Relaxed structures: AgNO2

In AgNO2, every O atom was replaced by S or Se. Each began in the structure of AgNO2, and the atoms and the lattice relaxed within its symmetry.

AgNO2 (Imm2), relaxed in optB88-vdW (VASP):
{"group": "Imm2", "cell": {"a": 3.233, "b": 6.5, "c": 5.111}, "sites": [["Ag", "2a", 0, 0, 0.9543], ["N", "2a", 0, 0, 0.3922], ["O", "4d", 0, 0.1643, 0.5267]]}

AgNS2 (Imm2), unstable to distortion according to a learned potential, relaxed in PBE+D3(BJ) (Quantum ESPRESSO):
{"group": "Imm2", "cell": {"a": 2.797, "b": 9.632, "c": 5.222}, "sites": [["Ag", "2a", 0, 0, 0.9553], ["N", "2a", 0, 0, 0.3647], ["S", "4d", 0, 0.1443, 0.54]]}

AgNS2 (Imm2), unstable to distortion according to a learned potential, relaxed in optB88-vdW (VASP):
{"group": "Imm2", "cell": {"a": 2.845, "b": 9.89, "c": 5.253}, "sites": [["Ag", "2a", 0, 0, 0.9575], ["N", "2a", 0, 0, 0.3665], ["S", "4d", 0, 0.1415, 0.538]]}

AgNSe2 (Imm2), unstable to distortion according to a learned potential, relaxed in PBE+D3(BJ) (Quantum ESPRESSO):
{"group": "Imm2", "cell": {"a": 2.934, "b": 9.95, "c": 5.349}, "sites": [["Ag", "2a", 0, 0, 0.9553], ["N", "2a", 0, 0, 0.3508], ["Se", "4d", 0, 0.1509, 0.547]]}

AgNSe2 (Imm2), unstable to distortion according to a learned potential, relaxed in optB88-vdW (VASP):
{"group": "Imm2", "cell": {"a": 2.989, "b": 10.364, "c": 5.373}, "sites": [["Ag", "2a", 0, 0, 0.9569], ["N", "2a", 0, 0, 0.352], ["Se", "4d", 0, 0.1467, 0.5456]]}
